Relaxed structures: SrVN2

In SrVN2, every N atom was replaced by P or As. Each began in the structure of SrVN2, and the atoms and the lattice relaxed within its symmetry.

SrVN2 (P21/c), relaxed in r2SCAN (VASP):
{"group": "P2_1/c", "cell": {"a": 6.284, "b": 7.359, "c": 5.675, "beta": 113.79}, "sites": [["N", "4e", 0.2099, 0.5975, 0.5797], ["N", "4e", 0.2624, 0.232, 0.3963], ["Sr", "4e", 0.3447, 0.5739, 0.1825], ["V", "4e", 0.1204, 0.1439, 0.0696]]}

SrVP2 (Cmce), unstable to distortion according to a learned potential, relaxed in PBEsol (VASP):
{"group": "Cmce", "cell": {"a": 6.273, "b": 12.399, "c": 8.871}, "sites": [["P", "8e", 0.25, 0.1628, 0.25], ["P", "8f", 0, 0.1208, 0.8939], ["Sr", "8f", 0, 0.1601, 0.5637], ["V", "8f", 0, 0.0635, 0.1354]]}

SrVP2 (Cmce), unstable to distortion according to a learned potential, relaxed in vdW-DF-cx (SIESTA):
{"group": "Cmce", "cell": {"a": 6.341, "b": 12.434, "c": 8.934}, "sites": [["P", "8e", 0.25, 0.1618, 0.25], ["P", "8f", 0, 0.1219, 0.8932], ["Sr", "8f", 0, 0.1588, 0.5629], ["V", "8f", 0, 0.0632, 0.1346]]}

SrVAs2 (P21/c), spin-polarized, relaxed in PBEsol (VASP):
{"group": "P2_1/c", "cell": {"a": 6.583, "b": 8.793, "c": 7.682, "beta": 109.73}, "sites": [["As", "4e", 0.2482, 0.6196, 0.5757], ["As", "4e", 0.2498, 0.2064, 0.3901], ["Sr", "4e", 0.3165, 0.5455, 0.2024], ["V", "4e", 0.1278, 0.132, 0.0771]]}

SrVAs2 (P21/c), spin-polarized, relaxed in vdW-DF-cx (SIESTA):
{"group": "P2_1/c", "cell": {"a": 6.571, "b": 8.868, "c": 7.69, "beta": 109.55}, "sites": [["As", "4e", 0.2524, 0.6193, 0.5808], ["As", "4e", 0.2525, 0.2034, 0.3939], ["Sr", "4e", 0.3122, 0.5466, 0.2027], ["V", "4e", 0.1257, 0.1319, 0.0777]]}
